Relaxed structures: TaWMo3

Biaxial strain was applied to TaWMo3 in the (001) plane. Positive strain is tensile. Indices refer to the conventional cell of the ordered crystal (Cm). The atoms and the rest of the lattice relaxed, so that the only stress is the imposed one.

TaWMo3 (Cm), -1.2% biaxial strain in the (001) plane, relaxed in r2SCAN (VASP):
{"group": "Cm", "cell": {"a": 12.96, "b": 4.44, "c": 2.804, "beta": 97.98}, "sites": [["Mo", "2a", 0.0991, 0.5, 0.4053], ["Mo", "2a", 0.1982, 0, 0.7937], ["Mo", "2a", 0.4019, 0, 0.6038], ["Ta", "2a", 0.2997, 0.5, 0.202], ["W", "2a", 0.0011, 0, 0.9952]]}

TaWMo3 (Cm), -1.2% biaxial strain in the (001) plane, relaxed in PBEsol (VASP):
{"group": "Cm", "cell": {"a": 12.875, "b": 4.408, "c": 2.785, "beta": 98.0}, "sites": [["Mo", "2a", 0.0992, 0.5, 0.405], ["Mo", "2a", 0.1982, 0, 0.7947], ["Mo", "2a", 0.4018, 0, 0.6029], ["Ta", "2a", 0.2996, 0.5, 0.2018], ["W", "2a", 0.0012, 0, 0.9957]]}

TaWMo3 (Cm), -2.4% biaxial strain in the (001) plane, relaxed in r2SCAN (VASP):
{"group": "Cm", "cell": {"a": 12.802, "b": 4.386, "c": 2.844, "beta": 97.94}, "sites": [["Mo", "2a", 0.0991, 0.5, 0.4047], ["Mo", "2a", 0.1982, 0, 0.7939], ["Mo", "2a", 0.4019, 0, 0.6038], ["Ta", "2a", 0.2996, 0.5, 0.2018], ["W", "2a", 0.0012, 0, 0.9957]]}

TaWMo3 (Cm), -2.4% biaxial strain in the (001) plane, relaxed in PBEsol (VASP):
{"group": "Cm", "cell": {"a": 12.719, "b": 4.354, "c": 2.822, "beta": 97.94}, "sites": [["Mo", "2a", 0.0992, 0.5, 0.4045], ["Mo", "2a", 0.1983, 0, 0.7949], ["Mo", "2a", 0.4017, 0, 0.6029], ["Ta", "2a", 0.2996, 0.5, 0.2016], ["W", "2a", 0.0012, 0, 0.9961]]}

TaWMo3 (Cm), -3.6% biaxial strain in the (001) plane, relaxed in r2SCAN (VASP):
{"group": "Cm", "cell": {"a": 12.645, "b": 4.332, "c": 2.893, "beta": 97.93}, "sites": [["Mo", "2a", 0.0991, 0.5, 0.4041], ["Mo", "2a", 0.1983, 0, 0.7935], ["Mo", "2a", 0.4018, 0, 0.6044], ["Ta", "2a", 0.2996, 0.5, 0.2017], ["W", "2a", 0.0012, 0, 0.9963]]}

TaWMo3 (Cm), -3.6% biaxial strain in the (001) plane, relaxed in PBEsol (VASP):
{"group": "Cm", "cell": {"a": 12.562, "b": 4.3, "c": 2.866, "beta": 97.92}, "sites": [["Mo", "2a", 0.0992, 0.5, 0.404], ["Mo", "2a", 0.1984, 0, 0.7946], ["Mo", "2a", 0.4017, 0, 0.6033], ["Ta", "2a", 0.2995, 0.5, 0.2015], ["W", "2a", 0.0012, 0, 0.9966]]}

TaWMo3 (Cm), -3.6% biaxial strain in the (001) plane, other dimensions held, relaxed in r2SCAN (VASP):
{"group": "Cm", "cell": {"a": 12.645, "b": 4.332, "c": 2.765, "beta": 97.76}, "sites": [["Mo", "2a", 0.0993, 0.5, 0.4051], ["Mo", "2a", 0.1985, 0, 0.7943], ["Mo", "2a", 0.4016, 0, 0.6028], ["Ta", "2a", 0.2995, 0.5, 0.2019], ["W", "2a", 0.0011, 0, 0.9959]]}

TaWMo3 (Cm), -3.6% biaxial strain in the (001) plane, other dimensions held, relaxed in PBEsol (VASP):
{"group": "Cm", "cell": {"a": 12.562, "b": 4.3, "c": 2.747, "beta": 97.78}, "sites": [["Mo", "2a", 0.0993, 0.5, 0.4048], ["Mo", "2a", 0.1986, 0, 0.7952], ["Mo", "2a", 0.4015, 0, 0.602], ["Ta", "2a", 0.2995, 0.5, 0.2017], ["W", "2a", 0.0011, 0, 0.9963]]}
